Computed properties of Pb3Nb2O8 (R-3m)

This crystal was derived from Ba3Nb2O8 (R-3m) by replacing Ba by Pb.

How was it computed?
The geometry is from HSE06 (our DFT code, 420 eV cutoff) under symmetry constraints. Values from r2SCAN (our DFT code) and the machine-learned potential MACE-MPA-0 follow a separate relaxation.

Computing times, on virtual CPUs of a shared Intel Xeon server
Method | k-points | One run
HSE06 (our DFT code) | 5×5×5 | 79 s on 4 CPUs
r2SCAN (our DFT code) | 5×5×5 | 70 s on 1 CPU
r2SCAN+rVV10 (our DFT code) | 5×5×5 | 39 s on 1 CPU
DD-RSH-CAM (our DFT code) | 3×3×3 | 2.2 min on 1 CPU
G0W0@HSE06 (VASP) | 3×3×3 | not given
evGW0@r2SCAN (VASP) | 3×3×3 | not given
MACE-MPA-0 | n/a | under 1 s on 1 CPU
One run is the wall time to compute the 13-atom cell from scratch, at fixed geometry with those k-points, plus any analysis of its bands, orbitals and charges, which differs between methods. One run of DD-RSH-CAM (our DFT code) leaves out the run for its permittivity.

A machine-learned potential finds that this structure, once disturbed, distorts and gains at least 32 meV per atom. Spin-orbit coupling is left out of the properties listed below, though the crystal holds Pb.

Where are the atoms?
data_Pb3Nb2O8
_symmetry_space_group_name_H-M 'R-3m'
_symmetry_Int_Tables_number 166
_cell_length_a 6.061
_cell_length_b 6.061
_cell_length_c 20.04
_cell_angle_alpha 90
_cell_angle_beta 90
_cell_angle_gamma 120
loop_
_atom_site_label
_atom_site_fract_x
_atom_site_fract_y
_atom_site_fract_z
O1 0 0 0.3144
O2 0.1649 0.3297 0.0992
Nb1 0 0 0.4032
Pb1 0 0 0
Pb2 0 0 0.183

What does the calculation predict?
Property | HSE06 | r2SCAN | MACE-MPA-0
Band gap (eV) | 4.13 | 3.44 | n/a
Formation energy (eV/atom) | −1.926 | −2.096 | −2.026
Volume per atom (Å³) | 16.35 | 16.20 | 17.01
Harmonic-mean electron mass (m_e) | n/a | 1.691 | n/a

In HSE06 the gap is indirect. The self-consistent evGW0@r2SCAN in the program VASP gives a band gap of 4.01 eV. Local-orbital PBEsol in the program SIESTA disagrees on the harmonic-mean electron mass, giving 1.212 m_e.

What is known of its stability?
At 0 K, HSE06 finds it unstable, with imaginary vibration at the zone centre (down to 48i cm⁻¹).